Computed properties of TlLaInCuCl6 (R3)

This crystal was built from KLaIn2Cl6 (R3) by replacing K by Tl, then replacing 50% of the In by Cu in an ordered pattern.

GPAW relaxed the cell in PBEsol, with GPAW's PBE PAW data sets, plane waves to 550 eV, Gaussian smearing of 0.02 eV. That geometry also served for the hybrid HSE06 (VASP) and the hybrid DD-RSH-CAM (VASP).

Computing times, on virtual CPUs of a shared Intel Xeon server
Method | k-points | One run
PBEsol (GPAW) | 4×4×4 | 6.2 min on 2 CPUs
HSE06 (VASP) | 2×2×2 | not given
DD-RSH-CAM (VASP) | 2×2×2 | not given
One run is the wall time to compute the 10-atom cell from scratch, at fixed geometry with those k-points, plus any analysis of its bands, orbitals and charges, which differs between methods. One run of DD-RSH-CAM (VASP) leaves out the run for its permittivity.

Spin-orbit coupling is left out of the properties listed below, though the crystal holds Tl. Optical values are for the mean permittivity over polarisations, from direct transitions, broadened by 0.1 eV or more, and lack excitons, local fields and phonons. They have a k-mesh of their own (6×6×6), which can leave them a few per cent off. For HSE06 and DD-RSH-CAM they come from the transitions of PBEsol, all moved by the difference between the direct gaps, which can jump by a few tenths of an eV where that gap changes its k-point or its bands. The onset of absorption is not the band gap. In tests on known crystals, it was typically 23% too low in PBEsol and 8% too low in r2SCAN, but 9% too high with the hybrid HSE06. In tests on transparent crystals, the index at 589 nm was typically 11% too high in PBEsol and 6% too high in r2SCAN, and 3 or 4% off with the hybrid HSE06. DD-RSH-CAM is a range-separated dielectric-dependent hybrid on PBE, with full exact exchange at short range and a share 1/ε∞ at long range. Its range is here the published mean, and isn't fitted. By the cell's electronic permittivity in PBEsol, 1/ε∞ is 21.6%.

The crystal is trigonal (R3). Its primitive cell in fractional coordinates:
a, b, c = 7.385, 7.385, 7.385 Å; α, β, γ = 59.5°, 59.5°, 59.5°
Cl 0.071 0.4975 0.7436
Cl 0.4975 0.7436 0.071
Cl 0.7436 0.071 0.4975
Cl 0.5748 0.3528 0.9012
Cl 0.3528 0.9012 0.5748
Cl 0.9012 0.5748 0.3528
Tl 0.0048 0.0048 0.0048
Cu 0.7031 0.7031 0.7031
In 0.1929 0.1929 0.1929
La 0.5034 0.5034 0.5034

La has 6 Cl at 2.77 to 2.79 Å; Cu has 6 Cl at 2.44 to 2.64 Å.

Property | PBEsol | HSE06 | DD-RSH-CAM
Band gap (eV) | 1.60 | 2.88 | 3.80
Formation energy (eV/atom) | −1.342 | n/a | n/a
Volume per atom (Å³) | 28.16 | n/a | n/a
Onset of strong absorption (10 per μm), in eV | 2.27 | 3.72 | 4.41
Reflectance at 589 nm (%) | 21.9 | 13.0 | 11.6
Refractive index at 589 nm | 2.74 | 2.13 | 2.04

In PBEsol the gap is indirect; the valence edge is mainly Cu d; the conduction edge is mainly La f, Tl p and In p. r2SCAN in the program VASP has no result, as its relaxation didn't settle in 14 steps. r2SCAN in the program GPAW has no result, as its relaxation didn't settle in 14 steps.